Relaxed structures: SnGe4S2Te3

In SnGe4S2Te3, every Ge atom was replaced by Cd, Hg or Pb. Each began in the structure of SnGe4S2Te3, and the atoms and the lattice relaxed within its symmetry.

SnGe4S2Te3 (I4mm), unstable to distortion according to a learned potential, relaxed in PBEsol (VASP):
{"group": "I4mm", "cell": {"a": 4.117, "c": 29.439}, "sites": [["Ge", "2a", 0, 0, 0.2128], ["Ge", "2a", 0, 0, 0.4006], ["Ge", "2a", 0, 0, 0.7957], ["Ge", "2a", 0, 0, 0.997], ["S", "2a", 0, 0, 0.2931], ["S", "2a", 0, 0, 0.7065], ["Sn", "2a", 0, 0, 0.6153], ["Te", "2a", 0, 0, 0.0918], ["Te", "2a", 0, 0, 0.4943], ["Te", "2a", 0, 0, 0.8929]]}

SnCd4S2Te3 (I4mm), unstable to distortion according to a learned potential, relaxed in PBEsol (VASP):
{"group": "I4mm", "cell": {"a": 4.193, "c": 28.679}, "sites": [["Cd", "2a", 0, 0, 0.208], ["Cd", "2a", 0, 0, 0.3902], ["Cd", "2a", 0, 0, 0.7938], ["Cd", "2a", 0, 0, 0.9981], ["S", "2a", 0, 0, 0.296], ["S", "2a", 0, 0, 0.7042], ["Sn", "2a", 0, 0, 0.61], ["Te", "2a", 0, 0, 0.1068], ["Te", "2a", 0, 0, 0.4995], ["Te", "2a", 0, 0, 0.8933]]}

SnHg4S2Te3 (I4mm), unstable to distortion according to a learned potential, relaxed in PBEsol (VASP):
{"group": "I4mm", "cell": {"a": 4.199, "c": 29.006}, "sites": [["Hg", "2a", 0, 0, 0.2066], ["Hg", "2a", 0, 0, 0.391], ["Hg", "2a", 0, 0, 0.7929], ["Hg", "2a", 0, 0, 0.9988], ["S", "2a", 0, 0, 0.2922], ["S", "2a", 0, 0, 0.7031], ["Sn", "2a", 0, 0, 0.6129], ["Te", "2a", 0, 0, 0.1086], ["Te", "2a", 0, 0, 0.5028], ["Te", "2a", 0, 0, 0.8911]]}

SnCd4S2Te3 (I4mm), held on the lattice of SnGe4S2Te3, relaxed in r2SCAN (VASP):
{"group": "I4mm", "cell": {"a": 4.157, "c": 30.282}, "sites": [["Cd", "2a", 0, 0, 0.2096], ["Cd", "2a", 0, 0, 0.382], ["Cd", "2a", 0, 0, 0.7924], ["Cd", "2a", 0, 0, 0.9918], ["S", "2a", 0, 0, 0.2951], ["S", "2a", 0, 0, 0.7077], ["Sn", "2a", 0, 0, 0.6072], ["Te", "2a", 0, 0, 0.1132], ["Te", "2a", 0, 0, 0.5073], ["Te", "2a", 0, 0, 0.8936]]}

SnCd4S2Te3 (I4mm), held on the lattice of SnGe4S2Te3, relaxed in PBEsol (VASP):
{"group": "I4mm", "cell": {"a": 4.089, "c": 29.965}, "sites": [["Cd", "2a", 0, 0, 0.2092], ["Cd", "2a", 0, 0, 0.3829], ["Cd", "2a", 0, 0, 0.7926], ["Cd", "2a", 0, 0, 0.9919], ["S", "2a", 0, 0, 0.2951], ["S", "2a", 0, 0, 0.7069], ["Sn", "2a", 0, 0, 0.6074], ["Te", "2a", 0, 0, 0.1125], ["Te", "2a", 0, 0, 0.5074], ["Te", "2a", 0, 0, 0.8941]]}
